Relaxed structures: Re3B

In Re3B, every Re atom was replaced by Mn or Mo. Each began in the structure of Re3B, and the atoms and the lattice relaxed within its symmetry.

Mn3B (Cmcm), held on the lattice of Re3B, spin-polarized, relaxed in PBE:
{"group": "Cmcm", "cell": {"a": 2.903, "b": 9.395, "c": 7.344}, "sites": [["B", "4c", 0, 0.2549, 0.25], ["Mn", "4c", 0, 0.4162, 0.75], ["Mn", "8f", 0, 0.1429, 0.565]]}
